Computed properties of Cs6CdZnCl10 (I-42m)

This crystal was built from Cs6CoZnCl10 (I-42m; itself made from Cs3ZnCl5 by substitution) by replacing Co by Cd.

Structure relaxed by PBEsol in the program VASP. Also run on that structure: MS2 (GPAW). Relaxed separately: the machine-learned potential PET-OMat-S.

Computing times, on virtual CPUs of a shared server
Method | k-points | One run
PBEsol (VASP) | 5×5×5 | not given
MS2 (GPAW) | 5×5×5 | 75 min on 8 CPUs
PET-OMat-S | n/a | under 1 s on 1 CPU
One run is the wall time to compute the 18-atom cell from scratch, at fixed geometry with those k-points, plus any analysis of its bands, orbitals and charges, which differs between methods.

data_Cs6CdZnCl10
_symmetry_space_group_name_H-M 'I-42m'
_symmetry_Int_Tables_number 121
_cell_length_a 9.12
_cell_length_b 9.12
_cell_length_c 14.733
_cell_angle_alpha 90
_cell_angle_beta 90
_cell_angle_gamma 90
loop_
_atom_site_label
_atom_site_fract_x
_atom_site_fract_y
_atom_site_fract_z
Cl1 0.1511 0.1511 0.4002
Cl2 0.14 0.14 0.0924
Cl3 0 0.5 0.25
Cd1 0 0 0.5
Zn1 0 0 0
Cs1 0.3388 0.3388 0.2479
Cs2 0 0.5 0

Zn has 4 Cl at 2.26 Å; Cd has 4 Cl at 2.44 Å.

At 0 K, PET-OMat-S finds no imaginary vibration at the zone centre.

Property | Method and value
Band gap (eV) | PBEsol gives 3.84, MS2 gives 4.47
Formation energy (eV/atom) | PBEsol gives −1.772, PET-OMat-S gives −1.902
Volume per atom (Å³) | PBEsol gives 34.04, PET-OMat-S gives 37.65
Bulk modulus (GPa) | PET-OMat-S gives 10
Harmonic-mean electron mass (m_e) | PBEsol gives 0.535

In PBEsol the gap is direct; the valence edge is mainly Cl p.